Relaxed structures: TiSnSe4

Biaxial strain was applied to a sheet of TiSnSe4 in its plane. Positive strain is tensile. Only the atoms relaxed in the strained cells.

A sheet of TiSnSe4, -1.5% biaxial strain in its plane, relaxed in PBEsol (our DFT code):
6
Lattice="3.5235 0 0 0 6.4393 0 0 0 16.153" pbc="T T F"
Se 1.762 0.992 6.522
Se 0 4.454 6.48
Ti 0 0 8.076
Sn 1.762 3.22 8.076
Se 1.762 5.447 9.631
Se 0 1.985 9.673

A sheet of TiSnSe4, -1.5% biaxial strain in its plane, relaxed in LDA (CP2K):
6
Lattice="3.5066 0 0 0 6.3588 0 0 0 16.153" pbc="T T F"
Se 1.753 0.976 6.528
Se 0 4.39 6.489
Ti 0 0 8.076
Sn 1.753 3.179 8.076
Se 1.753 5.383 9.625
Se 0 1.969 9.664

A sheet of TiSnSe4, -0.75% biaxial strain in its plane, relaxed in PBEsol (our DFT code):
6
Lattice="3.5504 0 0 0 6.4883 0 0 0 16.153" pbc="T T F"
Se 1.775 0.998 6.532
Se 0 4.487 6.492
Ti 0 0 8.076
Sn 1.775 3.244 8.076
Se 1.775 5.49 9.621
Se 0 2.002 9.661

A sheet of TiSnSe4, -0.75% biaxial strain in its plane, relaxed in LDA (CP2K):
6
Lattice="3.5333 0 0 0 6.4072 0 0 0 16.153" pbc="T T F"
Se 1.767 0.982 6.538
Se 0 4.422 6.501
Ti 0 0 8.076
Sn 1.767 3.204 8.076
Se 1.767 5.426 9.615
Se 0 1.985 9.652

A sheet of TiSnSe4, +0.75% biaxial strain in its plane, relaxed in PBEsol (our DFT code):
6
Lattice="3.604 0 0 0 6.5864 0 0 0 16.153" pbc="T T F"
Se 0 4.55 6.517
Se 1.802 1.008 6.554
Ti 0 0 8.076
Sn 1.802 3.293 8.076
Se 0 2.037 9.636
Se 1.802 5.579 9.599

A sheet of TiSnSe4, +0.75% biaxial strain in its plane, relaxed in LDA (CP2K):
6
Lattice="3.5867 0 0 0 6.504 0 0 0 16.153" pbc="T T F"
Se 0 4.486 6.525
Se 1.793 0.991 6.558
Ti 0 0 8.076
Sn 1.793 3.252 8.076
Se 0 2.019 9.628
Se 1.793 5.513 9.595

A sheet of TiSnSe4, +1.5% biaxial strain in its plane, relaxed in PBEsol (our DFT code):
6
Lattice="3.6308 0 0 0 6.6354 0 0 0 16.153" pbc="T T F"
Se 0 4.581 6.529
Se 1.815 1.012 6.564
Ti 0 0 8.076
Sn 1.815 3.318 8.076
Se 0 2.054 9.623
Se 1.815 5.623 9.589

A sheet of TiSnSe4, +1.5% biaxial strain in its plane, relaxed in r2SCAN (our DFT code):
6
Lattice="3.7025 0 0 0 6.6903 0 0 0 16.153" pbc="T T F"
Se 0 4.577 6.545
Se 1.851 1.025 6.579
Ti 0 0 8.076
Sn 1.851 3.345 8.076
Se 0 2.113 9.608
Se 1.851 5.665 9.574

A sheet of TiSnSe4, +1.5% biaxial strain in its plane, relaxed in LDA (CP2K):
6
Lattice="3.6134 0 0 0 6.5524 0 0 0 16.153" pbc="T T F"
Se 0 4.517 6.537
Se 1.807 0.995 6.568
Ti 0 0 8.076
Sn 1.807 3.276 8.076
Se 0 2.036 9.616
Se 1.807 5.557 9.585
